Relaxed structures: Ag3SiTe4

Films of Ag3SiTe4 were cut with (010) or (110) faces. Each has the bulk's composition, and bare surfaces. Indices refer to the conventional cell of the ordered crystal (Pmn21). The in-plane lattice was held at the bulk's, and all atoms relaxed.

The (010) surface of Ag3SiTe4 (Pmn21), 7.6 Å film, relaxed in r2SCAN:
16
Lattice="7.3837 0 0 0 8.5994 0 0 0 18.0568" pbc="T T F"
Te 6.631 2.31 6.163
Te 6.631 6.29 6.163
Ag 4.214 1.981 7.33
Ag 4.214 6.618 7.33
Si 0.026 4.3 7.519
Te 2.612 4.3 7.525
Ag 6.445 0 7.742
Te 2.603 0 8.267
Te 6.295 4.3 9.79
Ag 2.753 4.3 10.315
Si 3.718 0 10.538
Te 6.304 0 10.532
Ag 0.522 2.318 10.727
Ag 0.522 6.281 10.727
Te 2.939 1.99 11.893
Te 2.939 6.609 11.893

The (010) surface of Ag3SiTe4 (Pmn21), 7.6 Å film, relaxed in PBEsol:
16
Lattice="7.2899 0 0 0 8.496 0 0 0 18.0568" pbc="T T F"
Te 6.549 2.279 6.204
Te 6.549 6.218 6.204
Ag 4.157 1.945 7.348
Ag 4.157 6.551 7.348
Si 0.039 4.248 7.589
Te 2.629 4.248 7.575
Ag 6.351 0 7.734
Te 2.52 0 8.224
Te 6.165 4.248 9.833
Ag 2.707 4.248 10.323
Si 3.684 0 10.468
Te 6.274 0 10.482
Ag 0.512 2.303 10.708
Ag 0.512 6.193 10.708
Te 2.904 1.97 11.853
Te 2.904 6.527 11.853

The (110) surface of Ag3SiTe4 (Pmn21), 11.3 Å film, relaxed in r2SCAN:
32
Lattice="11.5222 0 0 0 7.3837 0 0 0 23.1709" pbc="T T F"
Te 4.89 2.951 6.364
Te 1.884 6.265 6.99
Ag 4.042 0.564 7.359
Te 8.422 2.99 7.526
Ag 2.637 3.688 7.68
Te 6.337 6.413 7.912
Si 6.193 3.867 8.313
Ag 8.513 0.577 8.722
Te 0.792 2.226 9.021
Si 1.071 7.103 9.213
Ag 9.903 3.425 9.778
Te 10.272 6.237 9.899
Ag 5.331 0.198 10.236
Te 5.396 2.976 10.552
Ag 2.614 3.539 10.696
Te 2.828 6.35 10.863
Te 9.263 2.658 12.308
Ag 9.478 7.231 12.474
Te 6.696 6.668 12.619
Ag 6.76 3.89 12.935
Te 1.82 2.545 13.272
Ag 2.189 7.117 13.393
Si 11.021 3.411 13.958
Te 11.3 5.918 14.15
Ag 3.579 4.269 14.449
Si 5.899 0.175 14.858
Te 5.755 2.721 15.259
Ag 9.455 7.379 15.49
Te 3.67 6.682 15.645
Ag 8.05 4.256 15.812
Te 10.208 2.573 16.181
Te 7.201 6.643 16.807

The (110) surface of Ag3SiTe4 (Pmn21), 11.3 Å film, relaxed in PBEsol:
32
Lattice="11.3803 0 0 0 7.2899 0 0 0 23.1709" pbc="T T F"
Te 4.887 2.92 6.41
Te 1.966 6.128 7.105
Ag 3.981 0.643 7.54
Te 8.318 2.966 7.53
Ag 2.697 3.558 7.787
Te 6.286 6.421 7.951
Si 6.126 3.878 8.378
Ag 8.434 0.633 8.826
Te 0.77 2.19 9.022
Si 1.077 6.981 9.29
Ag 9.757 3.329 9.771
Te 10.117 6.116 9.937
Ag 5.293 0.209 10.275
Te 5.304 2.943 10.598
Ag 2.552 3.464 10.718
Te 2.86 6.236 10.92
Te 9.083 2.591 12.251
Ag 9.391 7.109 12.453
Te 6.639 6.588 12.573
Ag 6.65 3.854 12.896
Te 1.826 2.471 13.234
Ag 2.186 6.974 13.4
Si 10.866 3.336 13.88
Te 11.173 5.835 14.149
Ag 3.509 4.278 14.345
Si 5.817 0.233 14.793
Te 5.657 2.776 15.219
Ag 9.245 7.203 15.384
Ag 7.961 4.288 15.63
Te 3.625 6.611 15.641
Te 9.976 2.483 16.066
Te 7.056 6.565 16.761
